Relaxed structures: Hg3SeTe2

In Hg3SeTe2, one Te atom in 10 was replaced by P or Bi. All runs used one cell of 30 atoms, in which the atoms and the lattice relaxed.

Hg3SeTe2 (started in Imm2), relaxed in GAM (VASP):
{"group": "Cm", "cell": {"a": 8.169, "b": 14.178, "c": 4.726, "beta": 125.35}, "sites": [["Hg", "2a", 0.0029, 0, 0.003], ["Hg", "4b", 0.0224, 0.3416, 0.0223], ["Se", "2a", 0.2678, 0.5, 0.2678], ["Te", "4b", 0.2637, 0.1663, 0.2637]]}

Hg3SeTe2 (started in Imm2), relaxed in HSE06 (our DFT code):
{"group": "Cm", "cell": {"a": 7.876, "b": 13.664, "c": 4.554, "beta": 125.32}, "sites": [["Hg", "2a", 0.4999, 0.5, 0], ["Hg", "4b", 0.0238, 0.3411, 0.0237], ["Se", "2a", 0.268, 0.5, 0.2681], ["Te", "4b", 0.2637, 0.166, 0.2637]]}

P substituting for Te in Hg3SeTe2 (Imm2), 1 in 10, relaxed in r2SCAN (our DFT code):
30
Lattice="-6.7716 6.775 -3.2052 -6.7691 -6.77 -3.1997 -9.0195 -0.0009 6.3887" pbc="T T T"
Se -11.315 0.001 -4.945
Hg -11.242 -2.18 -3.405
Hg -11.29 2.174 -3.37
Te -8.974 2.208 -1.751
Te -9.024 -2.258 -1.666
Te -13.553 -2.229 -1.735
Te -4.459 -2.243 -1.73
Te -4.58 2.214 -1.724
Te -13.525 2.3 -1.649
Hg -13.562 -4.575 -0.168
Hg -9.071 4.584 -0.238
Hg -9.011 -4.674 -0.12
Hg -18.032 0.013 -0.005
Hg -13.554 -0.002 -0.001
Hg -9.027 0.017 0.048
Hg -4.536 -0.038 0.034
Hg -13.787 4.638 0.049
Se -2.224 -0.004 1.438
Te -11.285 -4.474 1.531
Se -11.287 -0.022 1.512
Se -6.773 -0.034 1.541
Se -15.794 0.05 1.507
P -15.798 4.545 1.484
Te -11.312 4.533 1.481
Te -15.795 -4.566 1.55
Hg -15.775 2.456 2.799
Hg -15.788 -2.142 3.036
Hg -15.765 6.487 3.019
Hg -11.271 2.179 3.057
Hg -10.994 -2.124 3.199

P substituting for Te in Hg3SeTe2 (Imm2), 1 in 10, relaxed in PBEsol (our DFT code):
30
Lattice="-6.7089 6.71 -3.1783 -6.7076 -6.706 -3.1725 -8.9351 -0.0019 6.3312" pbc="T T T"
Se -11.214 0 -4.909
Hg -11.149 -2.157 -3.373
Hg -11.182 2.151 -3.345
Te -13.429 -2.209 -1.715
Te -8.941 -2.231 -1.659
Te -4.419 -2.221 -1.715
Te -8.892 2.19 -1.734
Te -4.537 2.194 -1.708
Te -13.4 2.273 -1.641
Hg -13.431 -4.539 -0.166
Hg -8.983 4.543 -0.226
Hg -8.926 -4.615 -0.132
Hg -17.865 0.007 -0.003
Hg -13.419 0 0.006
Hg -8.94 0.016 0.045
Hg -4.493 -0.032 0.033
Hg -13.654 4.576 0.032
Se -2.203 -0.004 1.425
Te -15.65 -4.52 1.532
Te -11.178 -4.437 1.514
Se -11.178 -0.029 1.501
Se -6.71 -0.039 1.526
Se -15.646 0.055 1.491
P -15.651 4.501 1.469
Te -11.211 4.487 1.464
Hg -15.632 2.428 2.789
Hg -15.638 -2.122 3.001
Hg -11.168 2.156 3.023
Hg -15.628 6.441 2.991
Hg -10.904 -2.125 3.168

P substituting for Te in Hg3SeTe2 (Imm2), 1 in 10, relaxed in GAM (VASP):
30
Lattice="-7.0148 7.0155 -3.315 -7.0136 -7.0125 -3.3112 -9.347 -0.0009 6.6151" pbc="T T T"
Se -11.722 -0.007 -5.123
Hg -11.65 -2.254 -3.519
Hg -11.708 2.244 -3.485
Te -14.041 -2.319 -1.787
Te -4.621 -2.326 -1.783
Te -9.311 2.305 -1.811
Te -4.737 2.303 -1.781
Te -9.346 -2.336 -1.735
Te -14.023 2.368 -1.708
Hg -14.044 -4.741 -0.157
Hg -9.405 4.75 -0.227
Hg -9.332 -4.845 -0.135
Hg -18.674 0.007 -0.015
Hg -14.035 -0.011 -0.007
Hg -9.352 0.021 0.029
Hg -4.718 -0.043 0.028
Hg -14.311 4.784 0.082
Se -2.315 -0.016 1.486
P -16.367 4.702 1.543
Te -11.732 4.686 1.539
Te -16.363 -4.715 1.602
Te -11.677 -4.64 1.584
Se -11.678 -0.033 1.579
Se -7.031 -0.036 1.607
Se -16.358 0.066 1.564
Hg -16.343 2.585 2.917
Hg -16.337 6.715 3.073
Hg -16.352 -2.2 3.154
Hg -11.674 2.25 3.171
Hg -11.37 -2.221 3.347

P substituting for Te in Hg3SeTe2 (Imm2), 1 in 10, relaxed in HSE06 (our DFT code):
30
Lattice="-6.7475 6.7617 -3.1785 -6.7409 -6.7542 -3.1764 -9.0219 0.0034 6.4173" pbc="T T T"
Se -11.256 0.002 -4.906
Hg -11.214 -2.164 -3.355
Hg -11.273 2.162 -3.322
Te -13.508 -2.225 -1.681
Te -4.439 -2.243 -1.705
Te -8.951 2.219 -1.714
Te -4.55 2.215 -1.696
Te -8.989 -2.25 -1.635
Te -13.493 2.295 -1.606
Hg -9.064 4.585 -0.185
Hg -8.997 -4.673 -0.107
Hg -13.532 -4.567 -0.114
Hg -13.518 0.007 0.04
Hg -4.538 -0.042 0.044
Hg -17.983 0.009 0.051
Hg -9.007 0.029 0.059
Hg -13.775 4.632 0.092
Se -2.223 -0.01 1.441
Se -11.251 -0.019 1.549
P -15.769 4.537 1.541
Te -11.295 4.52 1.522
Te -15.757 -4.535 1.6
Te -11.25 -4.47 1.564
Se -6.761 -0.025 1.561
Se -15.75 0.057 1.56
Hg -15.758 2.459 2.883
Hg -15.764 -2.12 3.094
Hg -11.268 2.172 3.097
Hg -15.737 6.494 3.057
Hg -11.002 -2.13 3.227

Bi substituting for Te in Hg3SeTe2 (Imm2), 1 in 10, relaxed in r2SCAN (our DFT code):
30
Lattice="-6.8246 6.8509 -3.2456 -6.8246 -6.847 -3.237 -9.0849 -0.0041 6.4518" pbc="T T T"
Se -11.341 0.029 -4.937
Hg -11.341 -2.185 -3.432
Hg -11.323 2.217 -3.386
Hg -6.797 6.729 -3.207
Te -13.627 -2.265 -1.73
Te -9.102 -2.283 -1.693
Te -4.545 -2.262 -1.707
Te -13.634 2.293 -1.739
Te -9.064 2.266 -1.699
Te -4.551 2.253 -1.703
Hg -13.691 -4.668 -0.207
Hg -13.657 4.725 -0.211
Hg -9.08 4.667 -0.182
Hg -9.142 -4.658 -0.095
Hg -18.176 -0.004 -0.019
Hg -13.694 0.017 -0.049
Hg -9.142 -0.006 0.003
Hg -4.488 -0.008 0.017
Se -6.814 0.02 1.439
Te -15.917 -4.624 1.531
Te -11.434 -4.574 1.528
Se -15.919 -0.064 1.492
Se -11.42 0.05 1.461
Se -2.267 0.024 1.55
Bi -15.912 4.547 1.483
Te -11.368 4.586 1.495
Hg -11.322 -2.117 3.034
Hg -15.888 2.171 2.987
Hg -15.914 -2.246 3.063
Hg -11.351 2.218 3.071

Bi substituting for Te in Hg3SeTe2 (Imm2), 1 in 10, relaxed in PBEsol (our DFT code):
30
Lattice="-6.7685 6.7769 -3.2155 -6.769 -6.7743 -3.2089 -9.0111 -0.0034 6.395" pbc="T T T"
Se -11.25 0.024 -4.903
Hg -11.258 -2.165 -3.4
Hg -11.238 2.19 -3.358
Hg -6.747 6.71 -3.168
Te -9.032 -2.254 -1.685
Te -13.515 -2.244 -1.713
Te -4.518 -2.241 -1.698
Te -8.994 2.239 -1.687
Te -4.506 2.228 -1.692
Te -13.525 2.262 -1.728
Hg -13.565 -4.623 -0.204
Hg -13.544 4.648 -0.195
Hg -9.001 4.614 -0.179
Hg -9.061 -4.604 -0.111
Hg -18.026 -0.009 -0.019
Hg -13.567 0.016 -0.039
Hg -9.057 -0.004 0.011
Hg -4.468 -0.009 0.018
Se -6.76 0.008 1.435
Te -15.786 -4.562 1.508
Te -11.334 -4.528 1.51
Se -15.786 -0.047 1.474
Se -11.32 0.033 1.454
Se -2.253 0.021 1.527
Bi -15.785 4.517 1.485
Te -11.267 4.534 1.479
Hg -15.79 -2.205 3.034
Hg -11.243 -2.121 3.019
Hg -15.758 2.149 2.985
Hg -11.257 2.187 3.031

Bi substituting for Te in Hg3SeTe2 (Imm2), 1 in 10, relaxed in GAM (VASP):
30
Lattice="-7.0908 7.1101 -3.3673 -7.093 -7.1073 -3.3567 -9.4436 -0.0064 6.698" pbc="T T T"
Se -11.778 0.021 -5.116
Hg -11.776 -2.26 -3.526
Hg -11.778 2.289 -3.511
Hg -7.06 7.001 -3.349
Te -14.167 -2.355 -1.797
Te -9.449 -2.375 -1.753
Te -4.735 -2.354 -1.763
Te -4.714 2.349 -1.754
Te -14.177 2.364 -1.808
Te -9.44 2.365 -1.761
Hg -14.223 -4.831 -0.192
Hg -14.169 4.894 -0.236
Hg -9.447 4.851 -0.169
Hg -9.497 -4.86 -0.106
Hg -14.211 0.004 -0.057
Hg -18.89 -0.008 -0.027
Hg -9.5 -0.001 -0.031
Hg -4.693 -0.006 0.002
Se -16.536 -0.053 1.549
Se -11.855 0.047 1.524
Se -7.094 0.029 1.51
Bi -16.536 4.705 1.539
Te -16.54 -4.772 1.583
Te -11.869 -4.759 1.577
Se -2.374 0.009 1.602
Te -11.819 4.751 1.564
Hg -11.791 -2.211 3.15
Hg -16.506 2.24 3.148
Hg -16.541 -2.311 3.183
Hg -11.796 2.293 3.204

Bi substituting for Te in Hg3SeTe2 (Imm2), 1 in 10, relaxed in HSE06 (our DFT code):
30
Lattice="-6.8087 6.8325 -3.2469 -6.8172 -6.834 -3.232 -9.0778 -0.0127 6.4658" pbc="T T T"
Se -11.324 0.017 -4.936
Hg -11.332 -2.186 -3.411
Hg -11.316 2.2 -3.386
Hg -6.777 6.737 -3.226
Te -13.616 -2.268 -1.719
Te -9.083 -2.28 -1.69
Te -4.539 -2.264 -1.704
Te -4.536 2.248 -1.699
Te -13.617 2.273 -1.73
Te -9.063 2.258 -1.69
Hg -13.666 -4.662 -0.185
Hg -13.633 4.694 -0.206
Hg -9.077 4.655 -0.17
Hg -9.12 -4.66 -0.111
Hg -18.151 -0.016 0.003
Hg -13.661 0.005 -0.03
Hg -9.117 -0.009 0.006
Hg -4.495 -0.01 0.014
Te -15.898 -4.607 1.54
Te -11.405 -4.584 1.53
Se -15.893 -0.052 1.508
Se -11.392 0.029 1.477
Se -6.803 0.013 1.458
Se -2.266 0.01 1.54
Bi -15.894 4.528 1.494
Te -11.357 4.566 1.511
Hg -11.326 -2.148 3.039
Hg -15.875 2.173 3.031
Hg -15.896 -2.229 3.073
Hg -11.341 2.194 3.08
